Relaxed structures: TiMo3N4

One point defect at a time was put into TiMo3N4: Ti vacancy; Mo vacancy (site 1 of 2); Mo vacancy (site 2 of 2). The perfect cell has 32 atoms. Its lattice was held, and the atoms relaxed.

A neutral Ti vacancy in TiMo3N4 (P-6m2), 32-atom cell, relaxed in PBEsol (Quantum ESPRESSO):
{"group": "P-6m2", "cell": {"a": 5.655, "c": 11.231}, "sites": [["Mo", "1b", 0, 0, 0.5], ["Mo", "2g", 0, 0, 0.2312], ["Mo", "3k", 0.5004, 0.0008, 0.5], ["Mo", "6n", 0.5053, 0.0107, 0.2458], ["N", "2h", "1/3", "2/3", 0.3784], ["N", "2i", "2/3", "1/3", 0.1166], ["N", "6n", 0.1733, 0.3466, 0.126], ["N", "6n", 0.3329, 0.1664, 0.381], ["Ti", "3j", 0.0151, 0.5076, 0]]}
